Relaxed structures: Mo3Co4Sn2

Shear strain was applied to Mo3Co4Sn2 between [1-100] and [0001]. The strain is the decrease of the right angle between them, in hundredths of a radian. Indices refer to the conventional cell of the ordered crystal (P-3m1). Only the atoms relaxed in the strained cells.

Mo3Co4Sn2 (P-3m1), spin-polarized, relaxed in r2SCAN:
{"group": "P-3m1", "cell": {"a": 4.313, "c": 8.042}, "sites": [["Co", "2c", 0, 0, 0.3371], ["Co", "2d", "1/3", "2/3", 0.1121], ["Mo", "1a", 0, 0, 0], ["Mo", "2d", "1/3", "2/3", 0.4379], ["Sn", "2d", "1/3", "2/3", 0.7863]]}

Mo3Co4Sn2 (P-3m1), spin-polarized, relaxed in HSE06:
{"group": "P-3m1", "cell": {"a": 4.345, "c": 8.019}, "sites": [["Co", "2c", 0, 0, 0.3387], ["Co", "2d", "1/3", "2/3", 0.1144], ["Mo", "1a", 0, 0, 0], ["Mo", "2d", "1/3", "2/3", 0.4366], ["Sn", "2d", "1/3", "2/3", 0.787]]}

Mo3Co4Sn2 (P-3m1), +1.12% shear strain between [1-100] and [0001], spin-polarized, relaxed in r2SCAN:
{"group": "C2/m", "cell": {"a": 7.47, "b": 4.313, "c": 8.042, "beta": 90.64}, "sites": [["Co", "4i", 0.0002, 0, 0.6628], ["Co", "4i", 0.1666, 0.5, 0.1122], ["Mo", "2a", 0, 0, 0], ["Mo", "4i", 0.1669, 0.5, 0.4378], ["Sn", "4i", 0.1665, 0.5, 0.7863]]}

Mo3Co4Sn2 (P-3m1), +1.12% shear strain between [1-100] and [0001], spin-polarized, relaxed in PBEsol:
{"group": "C2/m", "cell": {"a": 7.382, "b": 4.262, "c": 7.994, "beta": 90.64}, "sites": [["Co", "4i", 0.0016, 0, 0.6641], ["Co", "4i", 0.1641, 0.5, 0.1146], ["Mo", "2a", 0, 0, 0], ["Mo", "4i", 0.1666, 0.5, 0.4397], ["Sn", "4i", 0.1682, 0.5, 0.7881]]}

Mo3Co4Sn2 (P-3m1), +1.12% shear strain between [1-100] and [0001], spin-polarized, relaxed in HSE06:
{"group": "C2/m", "cell": {"a": 7.526, "b": 4.345, "c": 8.019, "beta": 90.64}, "sites": [["Co", "4i", 0.0002, 0, 0.6613], ["Co", "4i", 0.1666, 0.5, 0.1144], ["Mo", "2a", 0, 0, 0], ["Mo", "4i", 0.1667, 0.5, 0.4366], ["Sn", "4i", 0.1666, 0.5, 0.787]]}

Mo3Co4Sn2 (P-3m1), +2.25% shear strain between [1-100] and [0001], spin-polarized, relaxed in r2SCAN:
{"group": "C2/m", "cell": {"a": 7.47, "b": 4.313, "c": 8.042, "beta": 91.29}, "sites": [["Co", "4i", 0.0005, 0, 0.6628], ["Co", "4i", 0.1665, 0.5, 0.1121], ["Mo", "2a", 0, 0, 0], ["Mo", "4i", 0.1672, 0.5, 0.4379], ["Sn", "4i", 0.1665, 0.5, 0.7862]]}

Mo3Co4Sn2 (P-3m1), +2.25% shear strain between [1-100] and [0001], spin-polarized, relaxed in PBEsol:
{"group": "C2/m", "cell": {"a": 7.382, "b": 4.262, "c": 7.995, "beta": 91.29}, "sites": [["Co", "4i", 0.0056, 0, 0.663], ["Co", "4i", 0.1542, 0.5, 0.1184], ["Mo", "2a", 0, 0, 0], ["Mo", "4i", 0.1654, 0.5, 0.4393], ["Sn", "4i", 0.174, 0.5, 0.7895]]}

Mo3Co4Sn2 (P-3m1), +2.25% shear strain between [1-100] and [0001], spin-polarized, relaxed in HSE06:
{"group": "C2/m", "cell": {"a": 7.526, "b": 4.345, "c": 8.019, "beta": 91.29}, "sites": [["Co", "4i", 0.0003, 0, 0.6613], ["Co", "4i", 0.1665, 0.5, 0.1143], ["Mo", "2a", 0, 0, 0], ["Mo", "4i", 0.1667, 0.5, 0.4366], ["Sn", "4i", 0.1665, 0.5, 0.787]]}

Mo3Co4Sn2 (P-3m1), +3.38% shear strain between [1-100] and [0001], spin-polarized, relaxed in r2SCAN:
{"group": "C2/m", "cell": {"a": 7.471, "b": 4.313, "c": 8.043, "beta": 91.94}, "sites": [["Co", "4i", 0.0008, 0, 0.6627], ["Co", "4i", 0.1664, 0.5, 0.112], ["Mo", "2a", 0, 0, 0], ["Mo", "4i", 0.1675, 0.5, 0.4378], ["Sn", "4i", 0.1664, 0.5, 0.7862]]}

Mo3Co4Sn2 (P-3m1), +3.38% shear strain between [1-100] and [0001], spin-polarized, relaxed in PBEsol:
{"group": "C2/m", "cell": {"a": 7.383, "b": 4.262, "c": 7.995, "beta": 91.94}, "sites": [["Co", "4i", 0.0077, 0, 0.6623], ["Co", "4i", 0.1497, 0.5, 0.119], ["Mo", "2a", 0, 0, 0], ["Mo", "4i", 0.1649, 0.5, 0.4389], ["Sn", "4i", 0.1765, 0.5, 0.7898]]}

Mo3Co4Sn2 (P-3m1), +3.38% shear strain between [1-100] and [0001], spin-polarized, relaxed in HSE06:
{"group": "C2/m", "cell": {"a": 7.527, "b": 4.345, "c": 8.02, "beta": 91.94}, "sites": [["Co", "4i", 0.0006, 0, 0.6613], ["Co", "4i", 0.1664, 0.5, 0.1143], ["Mo", "2a", 0, 0, 0], ["Mo", "4i", 0.1668, 0.5, 0.4366], ["Sn", "4i", 0.1665, 0.5, 0.787]]}
